Relaxed structures: BaSrTi2O6

In BaSrTi2O6, every Ba atom was replaced by Ca, Sn or Pb. Each began in the structure of BaSrTi2O6, and the atoms and the lattice relaxed within its symmetry.

SnSrTi2O6 (Fm-3m), unstable to distortion according to a learned potential, relaxed in PBEsol (VASP):
{"group": "Fm-3m", "cell": {"a": 7.798}, "sites": [["O", "24d", 0, 0.25, 0.25], ["Sn", "4a", 0, 0, 0], ["Sr", "4b", 0, 0, 0.5], ["Ti", "8c", 0.25, 0.25, 0.25]]}
